Orthorhombic KMg2InSe2S2 from first principles

This crystal was modelled from NaCd2InS4 (I-42m) by replacing 50% of the S by Se in an ordered pattern, then replacing Na by K, then replacing Cd by Mg.

How was it computed?
The geometry is from r2SCAN (our DFT code, 500 eV cutoff) under symmetry constraints. Single-point runs followed with G0W0@r2SCAN (VASP). Values from PBEsol (our DFT code) follow a separate relaxation.

Computing times, on virtual CPUs of a shared AMD EPYC server
Method | k-points | One run
r2SCAN (our DFT code) | 5×5×5 | 66 s on 1 CPU
PBEsol (our DFT code) | 5×5×5 | 56 s on 1 CPU
HSE06 (VASP) | 3×3×3 | not given
G0W0@r2SCAN (VASP) | 3×3×3 | not given
evGW0@r2SCAN (VASP) | 2×2×2 | not given
One run is the wall time to compute the 8-atom cell from scratch, at fixed geometry with those k-points, plus any analysis of its bands, orbitals and charges, which differs between methods. Semilocal runs correct the energies, forces and stresses of HSE06 (VASP) for a coarse k-mesh, and a single run's time leaves them out.

The G0W0@r2SCAN gap is rough, as its basis and k-mesh aren't fully converged. The formation energy's elemental references include the S8 molecule.

Where are the atoms?
The crystal is orthorhombic, Fmm2 (No. 42), with a = 8.994 Å, b = 9.621 Å, c = 10.116 Å. Its sites are K 4a (0, 0, 0.9631); Se 8d (0.275, 0, 0.1549); S 8c (0, 0.211, 0.3582); Mg 8b (1/4, 1/4, 0.2566); In 4a (0, 0, 0.4975).

What does the calculation predict?
Property | r2SCAN | G0W0@r2SCAN | PBEsol
Band gap (eV) | 2.52 | 3.55 | 1.91
Formation energy (eV/atom) | −1.261 | n/a | −1.039
Volume per atom (Å³) | 27.35 | n/a | 26.76
Mean static permittivity | 7.5 | n/a | 8.2
Bulk modulus (GPa) | n/a | n/a | 32
Harmonic-mean electron mass (m_e) | 0.259 | n/a | 0.224

In r2SCAN the gap is direct; the valence edge is mainly Se p. The self-consistent evGW0@r2SCAN in the program VASP gives a band gap of 3.75 eV. r2SCAN-L in the program VASP has no result, as it failed a test of convergence.

What is known of its stability?
At 0 K, r2SCAN finds no imaginary vibration at the zone centre.